Relaxed structures: LaLuO3

Films of LaLuO3 with (11-20) faces were cut to different thicknesses. Each has the bulk's composition, and bare surfaces. Indices refer to the conventional cell of the ordered crystal (P3m1). The in-plane lattice was held at the bulk's, and all atoms relaxed.

LaLuO3 (P3m1), relaxed in AM05 (SIESTA):
{"group": "P3m1", "cell": {"a": 3.763, "c": 5.883}, "sites": [["La", "1a", 0, 0, 0.7759], ["Lu", "1c", "2/3", "1/3", 0.2656], ["O", "1a", 0, 0, 0.3265], ["O", "1b", "1/3", "2/3", 0.0027], ["O", "1c", "2/3", "1/3", 0.6293]]}

The (11-20) surface of LaLuO3 (P3m1), 3.7 Å film, relaxed in r2SCAN (VASP):
10
Lattice="5.9445 0 0 0 6.5234 0 0 0 14.8739" pbc="T T F"
O 3.829 3.354 6.146
La 1.55 3.357 6.398
O 2.272 5.512 6.721
O 5.745 0.781 6.898
Lu 4.437 5.478 7.057
Lu 4.437 2.216 7.816
O 5.745 4.043 7.976
O 2.272 2.251 8.152
La 1.55 0.096 8.476
O 3.829 0.092 8.728

The (11-20) surface of LaLuO3 (P3m1), 3.7 Å film, relaxed in AM05 (SIESTA):
10
Lattice="5.8833 0 0 0 6.5168 0 0 0 14.8739" pbc="T T F"
O 3.795 3.334 6.161
La 1.523 3.33 6.407
O 2.245 5.51 6.684
O 5.695 0.807 6.896
Lu 4.392 5.485 7.043
Lu 4.392 2.226 7.831
O 5.695 4.065 7.977
O 2.245 2.251 8.19
La 1.523 0.071 8.467
O 3.795 0.075 8.713

The (11-20) surface of LaLuO3 (P3m1), 5.6 Å film, relaxed in r2SCAN (VASP):
15
Lattice="5.9445 0 0 0 6.5234 0 0 0 16.7477" pbc="T T F"
O 2.058 5.494 6.091
La 1.758 3.281 6.494
O 4.076 3.591 6.505
Lu 4.136 5.703 6.461
O 5.537 0.915 6.913
O 2.487 2.061 8.374
Lu 4.664 2.392 8.374
O 0.523 4 8.374
O 3.554 5.86 8.374
La 1.2 6.429 8.374
O 5.537 0.915 9.835
O 4.076 3.591 10.243
La 1.758 3.281 10.254
Lu 4.136 5.703 10.287
O 2.058 5.494 10.656

The (11-20) surface of LaLuO3 (P3m1), 5.6 Å film, relaxed in AM05 (SIESTA):
15
Lattice="5.8833 0 0 0 6.5168 0 0 0 16.7477" pbc="T T F"
O 2.042 5.476 6.116
La 1.697 3.256 6.502
O 4.031 3.579 6.533
Lu 4.099 5.673 6.474
O 5.523 0.94 6.891
O 2.426 2.061 8.374
Lu 4.589 2.33 8.374
O 0.502 4.009 8.374
O 3.577 5.988 8.374
La 1.187 6.415 8.374
O 5.523 0.94 9.856
La 1.697 3.256 10.246
O 4.031 3.579 10.214
Lu 4.099 5.673 10.274
O 2.042 5.476 10.632

The (11-20) surface of LaLuO3 (P3m1), 7.5 Å film, relaxed in r2SCAN (VASP):
20
Lattice="5.9445 0 0 0 6.5234 0 0 0 18.6216" pbc="T T F"
La 1.603 3.403 6.31
O 3.921 3.384 6.334
O 2.312 5.532 6.496
O 5.628 0.787 6.854
Lu 4.428 5.484 6.951
Lu 4.351 2.163 8.037
O 2.139 2.17 8.069
O 0.091 4.305 8.067
La 1.387 6.502 8.392
O 3.864 6.498 8.721
O 3.864 3.237 9.9
La 1.387 3.241 10.23
O 0.091 1.043 10.554
O 2.139 5.432 10.552
Lu 4.351 5.424 10.585
Lu 4.428 2.222 11.67
O 5.628 4.048 11.767
O 2.312 2.27 12.126
La 1.603 0.141 12.311
O 3.921 0.122 12.287

The (11-20) surface of LaLuO3 (P3m1), 7.5 Å film, relaxed in AM05 (SIESTA):
20
Lattice="5.8833 0 0 0 6.5168 0 0 0 18.6216" pbc="T T F"
La 1.572 3.399 6.323
O 3.893 3.382 6.352
O 2.284 5.535 6.482
O 5.564 0.79 6.847
Lu 4.375 5.485 6.948
Lu 4.31 2.161 8.041
O 2.117 2.166 8.086
O 0.106 4.297 8.075
La 1.365 6.489 8.397
O 3.829 6.483 8.717
O 3.829 3.224 9.905
La 1.365 3.231 10.225
O 0.106 1.039 10.547
O 2.117 5.425 10.535
Lu 4.31 5.419 10.581
Lu 4.375 2.226 11.674
O 5.564 4.049 11.774
O 2.284 2.276 12.14
La 1.572 0.141 12.299
O 3.893 0.124 12.27
